Relaxed structures: RuFe2Ni

Films of RuFe2Ni with (110) faces were cut to different thicknesses. Each has the bulk's composition, and bare surfaces. The in-plane lattice was held at the bulk's, and all atoms relaxed.

The (110) surface of RuFe2Ni (P4/mmm), 4.2 Å film, spin-polarized, relaxed in PBE:
8
Lattice="5.5775 0 0 0 4.2118 0 0 0 15.1059" pbc="T T F"
Fe 1.367 2.106 6.398
Fe 4.211 2.106 6.398
Ni 0 0 6.699
Ru 2.789 0 6.659
Ni 0 2.106 8.407
Ru 2.789 2.106 8.446
Fe 1.367 0 8.708
Fe 4.211 0 8.708

The (110) surface of RuFe2Ni (P4/mmm), 8.4 Å film, spin-polarized, relaxed in PBE:
16
Lattice="5.5775 0 0 0 4.2118 0 0 0 19.3176" pbc="T T F"
Fe 1.393 2.106 6.363
Fe 4.185 2.106 6.363
Ni 0 0 6.657
Ru 2.789 0 6.697
Ni 0 2.106 8.36
Ru 2.789 2.106 8.532
Fe 1.297 0 8.724
Fe 4.28 0 8.724
Fe 1.297 2.106 10.593
Fe 4.28 2.106 10.593
Ru 2.789 0 10.786
Ni 0 0 10.958
Ru 2.789 2.106 12.62
Ni 0 2.106 12.66
Fe 1.393 0 12.955
Fe 4.185 0 12.955
